Relaxed structures: La2TaNbO8

One point defect at a time was put into La2TaNbO8: O vacancy (site 2 of 4); Ta interstitial; Ar interstitial. The perfect cell has 24 atoms. Its lattice was held, and the atoms relaxed.

La2TaNbO8 (C2), relaxed in HSE06 (VASP):
{"group": "C2", "cell": {"a": 7.268, "b": 11.49, "c": 5.164, "beta": 129.98}, "sites": [["La", "2a", 0, 0.3689, 0], ["La", "2b", 0, 0.6316, 0.5], ["Nb", "2b", 0, 0.1002, 0.5], ["O", "4c", 0.1475, 0.7969, 0.9099], ["O", "4c", 0.1475, 0.2024, 0.4107], ["O", "4c", 0.2288, 0.0316, 0.9392], ["O", "4c", 0.2376, 0.9676, 0.4446], ["Ta", "2a", 0, 0.9021, 0]]}

A neutral O vacancy (site 2 of 4) in La2TaNbO8 (C2), 24-atom cell, relaxed in HSE06 (VASP):
23
Lattice="-0.2806 -5.745 -3.96 -0.2806 5.745 -3.96 7.2673 0 0.0645" pbc="T T T"
O 6.391 2.313 -6.208
O -0.357 -0.388 -6.139
Nb 4.994 1.134 -5.922
La 1.363 1.52 -5.895
O 3.188 -0.347 -5.717
O 3.637 2.297 -5.481
O 4.739 -2.268 -4.302
O 1.07 3.438 -4.302
O 1.625 -5.364 -4.198
La 6.987 -1.517 -3.868
Ta 3.318 -1.114 -3.947
La 3.351 4.226 -3.949
Ta 6.935 4.635 -3.888
O 5.157 -5.453 -3.732
O 1.542 0.337 -3.704
O 1.963 -2.346 -3.566
O 5.607 3.379 -3.55
O 3.028 2.335 -2.28
O 3.723 -0.374 -2.23
Nb 1.645 1.164 -1.952
La 5.292 1.534 -1.916
O 7.07 -0.343 -1.72
O 0.286 2.341 -1.612

A neutral O vacancy (site 2 of 4) in La2TaNbO8 (C2), 24-atom cell, relaxed in PBEsol (Quantum ESPRESSO):
23
Lattice="-0.2876 -5.6903 -3.9575 -0.2876 5.6903 -3.9575 7.1968 0 0.0823" pbc="T T T"
O 6.323 2.316 -6.181
O -0.412 -0.372 -6.114
Nb 4.936 1.108 -5.914
La 1.336 1.507 -5.885
O 3.165 -0.344 -5.713
O -0.008 -3.356 -5.566
O 3.584 2.294 -5.475
O 4.688 -2.263 -4.278
O 1.057 3.382 -4.288
O 1.566 -5.337 -4.157
La -0.286 -1.504 -3.932
Ta 3.275 -1.097 -3.935
La 3.311 4.183 -3.937
Ta 6.87 4.603 -3.867
O 5.102 -5.397 -3.739
O 1.524 0.328 -3.722
O 1.932 -2.346 -3.56
O 5.546 3.334 -3.537
O 3.007 2.335 -2.271
O 3.634 -0.351 -2.203
Nb 1.634 1.13 -1.946
La 5.243 1.527 -1.915
O 7.019 -0.337 -1.71

A neutral O vacancy (site 2 of 4) in La2TaNbO8 (C2), 24-atom cell, relaxed in r2SCAN (VASP):
23
Lattice="-0.2804 -5.7472 -3.9683 -0.2804 5.7472 -3.9683 7.2913 0 0.0624" pbc="T T T"
O 6.421 2.329 -6.221
O -0.368 -0.383 -6.149
Nb 5.016 1.14 -5.939
La 1.372 1.518 -5.909
O 3.199 -0.349 -5.729
O 0.005 -3.394 -5.586
O 3.648 2.312 -5.503
O 4.759 -2.283 -4.307
O 1.079 3.424 -4.301
O 1.626 -5.374 -4.2
Ta 3.333 -1.124 -3.958
La 3.365 4.231 -3.96
La 7.012 -1.515 -3.88
Ta 6.965 4.628 -3.898
O 5.168 -5.45 -3.743
O 1.544 0.338 -3.715
O 1.967 -2.36 -3.577
O 5.626 3.37 -3.567
O 3.048 2.352 -2.283
O 3.724 -0.369 -2.234
Nb 1.657 1.17 -1.957
La 5.314 1.533 -1.926
O 7.093 -0.347 -1.722

A neutral Ta interstitial in La2TaNbO8 (C2), 24-atom cell, spin-polarized, relaxed in HSE06 (VASP):
25
Lattice="-0.2806 -5.745 -3.96 -0.2806 5.745 -3.96 7.2673 0 0.0645" pbc="T T T"
La 1.646 1.504 -6.161
O -0.41 -0.462 -6.08
O 6.644 2.303 -5.992
Nb 5.111 1.045 -5.782
O 3.346 -0.337 -5.701
O 3.813 2.337 -5.534
O 1.231 3.376 -4.337
O 1.42 -5.382 -4.163
O 4.706 -2.305 -4.139
La -0.281 -1.583 -3.96
O 1.352 0.403 -3.973
Ta -0.281 1.971 -3.96
Ta -0.281 4.66 -3.96
Ta 3.353 -1.076 -3.928
O 5.354 0.403 -3.883
La 3.353 4.172 -3.928
O 5.286 -5.382 -3.692
O 2 -2.305 -3.716
O 5.475 3.376 -3.518
O 2.893 2.337 -2.321
O 3.36 -0.337 -2.155
Nb 1.595 1.045 -2.073
O 0.063 2.303 -1.863
O 7.116 -0.462 -1.775
La 5.06 1.504 -1.694

A neutral Ta interstitial in La2TaNbO8 (C2), 24-atom cell, spin-polarized, relaxed in PBEsol (Quantum ESPRESSO):
25
Lattice="-0.2876 -5.6903 -3.9575 -0.2876 5.6903 -3.9575 7.1968 0 0.0823" pbc="T T T"
O -0.415 -0.45 -6.074
La 1.618 1.494 -6.15
O 6.562 2.301 -5.955
Nb 5.04 1.025 -5.763
O 3.306 -0.337 -5.711
O 3.754 2.344 -5.51
O 1.196 3.335 -4.329
O 1.371 -5.325 -4.152
O 4.647 -2.3 -4.128
La -0.288 -1.587 -3.958
O 1.349 0.376 -3.968
Ta -0.288 1.915 -3.958
Ta -0.288 4.635 -3.958
Ta 3.311 -1.045 -3.916
O 5.273 0.376 -3.864
La 3.311 4.143 -3.916
O 5.251 -5.325 -3.681
O 1.975 -2.3 -3.705
O 5.425 3.335 -3.503
O 2.867 2.344 -2.323
O 3.315 -0.337 -2.122
Nb 1.582 1.025 -2.07
O 0.06 2.301 -1.878
O 7.036 -0.45 -1.759
La 5.003 1.494 -1.683

A neutral Ta interstitial in La2TaNbO8 (C2), 24-atom cell, spin-polarized, relaxed in r2SCAN (VASP):
25
Lattice="-0.2804 -5.7472 -3.9683 -0.2804 5.7472 -3.9683 7.2913 0 0.0624" pbc="T T T"
La 1.646 1.498 -6.17
O -0.389 -0.453 -6.096
O 6.657 2.317 -6.014
Nb 5.123 1.058 -5.795
O 3.358 -0.342 -5.713
O 3.816 2.355 -5.544
O 1.232 3.379 -4.35
O 1.428 -5.383 -4.18
O 4.725 -2.327 -4.145
La -0.28 -1.593 -3.968
O 1.365 0.391 -3.97
Ta -0.28 1.96 -3.968
Ta -0.28 4.666 -3.968
Ta 3.365 -1.091 -3.937
O 5.366 0.391 -3.905
La 3.365 4.184 -3.937
O 5.303 -5.383 -3.694
O 2.005 -2.327 -3.729
O 5.498 3.379 -3.525
O 2.915 2.355 -2.33
O 3.373 -0.342 -2.161
Nb 1.608 1.058 -2.079
O 0.074 2.317 -1.86
O 7.12 -0.453 -1.778
La 5.084 1.498 -1.704

A neutral Ar interstitial in La2TaNbO8 (C2), 24-atom cell, relaxed in HSE06 (VASP):
25
Lattice="-0.2806 -5.745 -3.96 -0.2806 5.745 -3.96 7.2673 0 0.0645" pbc="T T T"
O -0.369 -0.302 -6.139
La 1.492 1.534 -6.049
Nb 5.004 1.124 -5.933
O 3.05 -0.424 -5.763
O 3.67 2.322 -5.57
O 0.07 -3.423 -5.472
O 4.721 -2.368 -4.288
O 1.097 3.548 -4.343
O 1.629 -5.362 -4.153
O 4.919 0.266 -4.198
La -0.281 -1.563 -3.96
Ar -0.281 1.487 -3.96
Ta -0.281 4.723 -3.96
Ta 3.353 -1.079 -3.928
La 3.353 4.218 -3.928
O 5.077 -5.362 -3.702
O 1.787 0.266 -3.658
O 1.985 -2.368 -3.568
O 5.609 3.548 -3.512
O 6.636 -3.423 -2.383
O 3.036 2.322 -2.285
O 3.656 -0.424 -2.092
Nb 1.702 1.124 -1.923
La 5.214 1.534 -1.806
O 7.075 -0.302 -1.717

A neutral Ar interstitial in La2TaNbO8 (C2), 24-atom cell, relaxed in PBEsol (Quantum ESPRESSO):
25
Lattice="-0.2876 -5.6903 -3.9575 -0.2876 5.6903 -3.9575 7.1968 0 0.0823" pbc="T T T"
O -0.398 -0.303 -6.117
La 1.456 1.526 -6.033
Nb 4.936 1.09 -5.91
O 3.065 -0.402 -5.762
O 3.616 2.326 -5.553
O 0.046 -3.381 -5.467
O 1.079 3.504 -4.354
O 4.676 -2.364 -4.259
O 1.577 -5.322 -4.12
O 4.855 0.267 -4.138
La -0.288 -1.544 -3.958
Ar -0.288 1.472 -3.958
Ta -0.288 4.691 -3.958
Ta 3.311 -1.071 -3.916
La 3.311 4.176 -3.916
O 5.045 -5.322 -3.713
O 1.766 0.267 -3.694
O 1.945 -2.364 -3.573
O 5.542 3.504 -3.479
O 6.576 -3.381 -2.366
O 3.005 2.326 -2.28
O 3.556 -0.402 -2.071
Nb 1.685 1.09 -1.923
La 5.166 1.526 -1.8
O 7.02 -0.303 -1.715

A neutral Ar interstitial in La2TaNbO8 (C2), 24-atom cell, relaxed in r2SCAN (VASP):
25
Lattice="-0.2804 -5.7472 -3.9683 -0.2804 5.7472 -3.9683 7.2913 0 0.0624" pbc="T T T"
O -0.368 -0.304 -6.15
La 1.502 1.535 -6.057
Nb 5.022 1.131 -5.948
O 3.066 -0.425 -5.778
O 3.68 2.339 -5.585
O 0.064 -3.412 -5.487
O 1.105 3.54 -4.355
O 4.742 -2.379 -4.29
O 1.635 -5.366 -4.158
O 4.93 0.267 -4.202
La -0.28 -1.56 -3.968
Ar -0.28 1.477 -3.968
Ta -0.28 4.718 -3.968
Ta 3.365 -1.087 -3.937
La 3.365 4.221 -3.937
O 5.096 -5.366 -3.716
O 1.801 0.267 -3.672
O 1.989 -2.379 -3.584
O 5.626 3.54 -3.519
O 6.666 -3.412 -2.387
O 3.05 2.339 -2.29
O 3.665 -0.425 -2.096
Nb 1.709 1.131 -1.927
La 5.229 1.535 -1.817
O 7.099 -0.304 -1.724
